Computed properties of Sr3Ca3Ga4P8 (C2)

This crystal was derived from Sr3Ga2P4 (C2/c) by replacing 50% of the Sr by Ca in an ordered pattern.

How was it computed?
We optimised the atoms and lattice with plane-wave HSE06 in VASP, keeping the symmetry. For comparison we relaxed it with r2SCAN (VASP).

Computing times, on virtual CPUs of a shared AMD EPYC server
Method | k-points | One run
HSE06 (VASP) | 2×2×2 | 6.8 min on 12 CPUs
r2SCAN (VASP) | 3×3×3 | 6.3 min on 2 CPUs
r2SCAN+D3(BJ) (VASP) | 3×3×3 | 11 min on 1 CPU
SCAN+rVV10 (VASP) | 3×3×3 | 7.2 min on 2 CPUs
TPSSh (VASP) | 2×2×2 | 3.4 min on 12 CPUs
One run is the wall time to compute the 18-atom cell from scratch, at fixed geometry with those k-points, plus any analysis of its bands, orbitals and charges, which differs between methods. Semilocal runs correct the energies, forces and stresses of HSE06 (VASP) for a coarse k-mesh, and a single run's time leaves them out.

The formation energy's elemental references include orthorhombic P. The HSE06 k-mesh is coarse, which can put its gap about 0.1 eV off.

What does the calculation predict?
Method | Band gap (eV) | Formation energy (eV/atom) | Volume per atom (Å³)
HSE06 | 1.74 | −0.968 | 23.68
r2SCAN | 1.38 | −1.035 | 23.69

In HSE06 the gap is indirect; the valence edge is mainly P p. Local-orbital LDA in the program SIESTA disagrees on the band gap, giving 0.88 eV. LDA in the program GPAW disagrees on the band gap, giving 0.93 eV.

What is known of its stability?
At 0 K, the machine-learned potential MACE-MPA-0+D3(BJ) finds no imaginary vibration in a supercell of 36 atoms. Its HSE06 energy of mixing from Sr3Ga2P4 and Ca3Ga2P4 in the C2/c structure is +7 meV/atom.

Where are the atoms?
The crystal is monoclinic (C2). Its primitive cell in fractional coordinates:
a, b, c = 8.18, 8.18, 6.571 Å; α, β, γ = 89.76°, 89.76°, 75.79°
P 0.7917 0.4399 0.0276
P 0.2086 0.5572 0.9859
P 0.5601 0.2083 0.4724
P 0.4428 0.7914 0.5141
P 0.0768 0.246 0.5633
P 0.9323 0.7645 0.4249
P 0.754 0.9232 0.9367
P 0.2355 0.0677 0.0751
Ga 0.0826 0.3224 0.913
Ga 0.9174 0.6728 0.0875
Ga 0.6776 0.9174 0.587
Ga 0.3272 0.0826 0.4125
Ca 0.8992 0.1008 0.25
Ca 0.2471 0.5074 0.4603
Ca 0.4926 0.7529 0.0397
Sr 0.0994 0.9006 0.75
Sr 0.7499 0.495 0.5344
Sr 0.505 0.2501 0.9656